Relaxed structures: P4SeO7

In P4SeO7, every P atom was replaced by N, As or Sb. Each began in the structure of P4SeO7, and the atoms and the lattice relaxed within its symmetry.

As4SeO7 (P-1), held on the lattice of P4SeO7, relaxed in rev-vdW-DF2 (VASP):
{"group": "P-1", "cell": {"a": 6.715, "b": 7.147, "c": 8.163, "alpha": 93.78, "beta": 104.89, "gamma": 94.82}, "sites": [["As", "2i", 0.1756, 0.2428, 0.2954], ["As", "2i", 0.2259, 0.0592, 0.8375], ["As", "2i", 0.2315, 0.7355, 0.568], ["As", "2i", 0.2636, 0.6426, 0.9578], ["O", "2i", 0.0148, 0.3585, 0.1278], ["O", "2i", 0.0414, 0.2921, 0.4672], ["O", "2i", 0.0436, 0.9921, 0.2303], ["O", "2i", 0.3044, 0.9804, 0.6522], ["O", "2i", 0.312, 0.9078, 0.9944], ["O", "2i", 0.3145, 0.2818, 0.904], ["O", "2i", 0.3359, 0.6217, 0.7506], ["Se", "2i", 0.3735, 0.6672, 0.3578]]}
